Relaxed structures: RbBr

Films of RbBr with (110) faces were cut to different thicknesses. Each has the bulk's composition, and bare surfaces. The in-plane lattice was held at the bulk's, and all atoms relaxed.

RbBr (Pm-3m), relaxed in PBEsol (ABINIT):
{"group": "Pm-3m", "cell": {"a": 4.085}, "sites": [["Br", "1b", 0.5, 0.5, 0.5], ["Rb", "1a", 0, 0, 0]]}

The (110) surface of RbBr (Pm-3m), 8.6 Å film, relaxed in PBEsol (ABINIT) (doubtful):
6
Lattice="4.0854 0 0 0 5.7776 0 0 0 18.7591" pbc="T T F"
Br 2.043 0 6.458
Rb 0 2.889 6.475
Rb 0 0 9.38
Br 2.043 2.889 9.38
Br 2.043 0 12.301
Rb 0 2.889 12.284

The (110) surface of RbBr (Pm-3m), 11.5 Å film, relaxed in PBEsol (ABINIT) (doubtful):
8
Lattice="4.0854 0 0 0 5.7776 0 0 0 21.6387" pbc="T T F"
Br 2.043 0 6.428
Rb 0 2.889 6.451
Rb 0 0 9.331
Br 2.043 2.889 9.336
Br 2.043 0 12.302
Rb 0 2.889 12.307
Rb 0 0 15.188
Br 2.043 2.889 15.21
